Sr2Pt3AuPb4 (P-4m2)

This crystal was derived from Sr2Pt3CuSn4 (P-4m2) by replacing Cu by Au, then replacing Sn by Pb.

Method
VASP relaxed the cell in r2SCAN, with PBE PAW potentials (Sr_sv, Pt, Au, Pb_d), a 450 eV cutoff, Gaussian smearing of 0.1 eV. A copy was also relaxed with PBEsol (VASP) and the machine-learned potential SevenNet-l3i5.

Computing times, on virtual CPUs of a shared Intel Xeon server
Method | k-points | One run
r2SCAN (VASP) | 7×7×3 | not given
r2SCAN (GPAW) | 7×7×3 | 8.1 min on 8 CPUs
PBEsol (VASP) | 7×7×3 | not given
SCAN (VASP) | 7×7×3 | not given
MN15-L (VASP) | 7×7×3 | not given
SevenNet-l3i5 | n/a | under 1 s on 1 CPU
One run is the wall time to compute the 10-atom cell from scratch, at fixed geometry with those k-points, plus any analysis of its bands, orbitals and charges, which differs between methods.

A machine-learned potential finds that this structure, once disturbed, distorts and gains at least 30 meV per atom. The density of states is a broadened average over interpolated bands, and can be 20% or more from the value at the Fermi level itself.

Structure
The crystal is tetragonal, P-4m2 (No. 115), with a = 4.919 Å, c = 10.673 Å. Its sites are Au 1b (1/2, 1/2, 0); Sr 2g (0, 1/2, 0.2402); Pb 1c (1/2, 1/2, 1/2), 1d (0, 0, 1/2), 2g (1/2, 0, 0.1254); Pt 1a (0, 0, 0), 2g (1/2, 0, 0.3784).

Properties
Method | Formation energy (eV/atom) | Volume per atom (Å³) | Density of states at E_F (states/eV per atom)
r2SCAN | −0.549 | 25.83 | 0.47
PBEsol | −0.436 | 25.18 | 0.49
SevenNet-l3i5 | −0.490 | 26.56 | n/a

It has no band gap in r2SCAN.

Stability
At 0 K, SevenNet-l3i5 finds it unstable, with imaginary vibration at the zone centre (down to 34i cm⁻¹).